Relaxed structures: CaZrP

In CaZrP, every Zr atom was replaced by Sc, Nb or Hf. Each began in the structure of CaZrP, and the atoms and the lattice relaxed within its symmetry.

CaZrP (P4/nmm), relaxed in r2SCAN+rVV10 (VASP):
{"group": "P4/nmm", "origin": 2, "cell": {"a": 4.127, "c": 7.731}, "sites": [["Ca", "2c", 0.25, 0.25, 0.6473], ["P", "2c", 0.25, 0.25, 0.2506], ["Zr", "2a", 0.25, 0.75, 0]]}

CaZrP (P4/nmm), relaxed in OFR2 (VASP):
{"group": "P4/nmm", "origin": 2, "cell": {"a": 4.11, "c": 7.7}, "sites": [["Ca", "2c", 0.25, 0.25, 0.6473], ["P", "2c", 0.25, 0.25, 0.2509], ["Zr", "2a", 0.25, 0.75, 0]]}

CaScP (P4/nmm), relaxed in PBEsol (our DFT code):
{"group": "P4/nmm", "origin": 2, "cell": {"a": 4.107, "c": 7.584}, "sites": [["Ca", "2c", 0.25, 0.25, 0.6466], ["P", "2c", 0.25, 0.25, 0.2433], ["Sc", "2a", 0.25, 0.75, 0]]}

CaScP (P4/nmm), relaxed in r2SCAN+rVV10 (VASP):
{"group": "P4/nmm", "origin": 2, "cell": {"a": 4.126, "c": 7.691}, "sites": [["Ca", "2c", 0.25, 0.25, 0.6481], ["P", "2c", 0.25, 0.25, 0.2492], ["Sc", "2a", 0.25, 0.75, 0]]}

CaScP (P4/nmm), relaxed in OFR2 (VASP):
{"group": "P4/nmm", "origin": 2, "cell": {"a": 4.118, "c": 7.636}, "sites": [["Ca", "2c", 0.25, 0.25, 0.6477], ["P", "2c", 0.25, 0.25, 0.2481], ["Sc", "2a", 0.25, 0.75, 0]]}

CaNbP (P4/nmm), relaxed in PBEsol (our DFT code):
{"group": "P4/nmm", "origin": 2, "cell": {"a": 3.933, "c": 7.606}, "sites": [["Ca", "2c", 0.25, 0.25, 0.6448], ["Nb", "2a", 0.25, 0.75, 0], ["P", "2c", 0.25, 0.25, 0.229]]}

CaNbP (P4/nmm), relaxed in r2SCAN+rVV10 (VASP):
{"group": "P4/nmm", "origin": 2, "cell": {"a": 3.964, "c": 7.611}, "sites": [["Ca", "2c", 0.25, 0.25, 0.6447], ["Nb", "2a", 0.25, 0.75, 0], ["P", "2c", 0.25, 0.25, 0.2319]]}

CaNbP (P4/nmm), relaxed in OFR2 (VASP):
{"group": "P4/nmm", "origin": 2, "cell": {"a": 3.945, "c": 7.616}, "sites": [["Ca", "2c", 0.25, 0.25, 0.6451], ["Nb", "2a", 0.25, 0.75, 0], ["P", "2c", 0.25, 0.25, 0.2318]]}

CaHfP (P4/nmm), relaxed in PBEsol (our DFT code):
{"group": "P4/nmm", "origin": 2, "cell": {"a": 4.057, "c": 7.668}, "sites": [["Ca", "2c", 0.25, 0.25, 0.6484], ["Hf", "2a", 0.25, 0.75, 0], ["P", "2c", 0.25, 0.25, 0.2448]]}

CaHfP (P4/nmm), relaxed in r2SCAN+rVV10 (VASP):
{"group": "P4/nmm", "origin": 2, "cell": {"a": 4.077, "c": 7.729}, "sites": [["Ca", "2c", 0.25, 0.25, 0.6485], ["Hf", "2a", 0.25, 0.75, 0], ["P", "2c", 0.25, 0.25, 0.2478]]}

CaHfP (P4/nmm), relaxed in OFR2 (VASP):
{"group": "P4/nmm", "origin": 2, "cell": {"a": 4.062, "c": 7.699}, "sites": [["Ca", "2c", 0.25, 0.25, 0.6485], ["Hf", "2a", 0.25, 0.75, 0], ["P", "2c", 0.25, 0.25, 0.2484]]}

CaNbP (P4/nmm), held on the lattice of CaZrP, relaxed in r2SCAN (our DFT code):
{"group": "P4/nmm", "origin": 2, "cell": {"a": 4.135, "c": 7.751}, "sites": [["Ca", "2c", 0.25, 0.25, 0.6574], ["Nb", "2a", 0.25, 0.75, 0], ["P", "2c", 0.25, 0.25, 0.2204]]}

CaNbP (P4/nmm), held on the lattice of CaZrP, relaxed in PBEsol (our DFT code):
{"group": "P4/nmm", "origin": 2, "cell": {"a": 4.098, "c": 7.655}, "sites": [["Ca", "2c", 0.25, 0.25, 0.6538], ["Nb", "2a", 0.25, 0.75, 0], ["P", "2c", 0.25, 0.25, 0.219]]}

CaNbP (P4/nmm), held on the lattice of CaZrP, relaxed in r2SCAN+rVV10 (VASP):
{"group": "P4/nmm", "origin": 2, "cell": {"a": 4.127, "c": 7.731}, "sites": [["Ca", "2c", 0.25, 0.25, 0.6554], ["Nb", "2a", 0.25, 0.75, 0], ["P", "2c", 0.25, 0.25, 0.2212]]}

CaNbP (P4/nmm), held on the lattice of CaZrP, relaxed in OFR2 (VASP):
{"group": "P4/nmm", "origin": 2, "cell": {"a": 4.11, "c": 7.701}, "sites": [["Ca", "2c", 0.25, 0.25, 0.6549], ["Nb", "2a", 0.25, 0.75, 0], ["P", "2c", 0.25, 0.25, 0.2215]]}
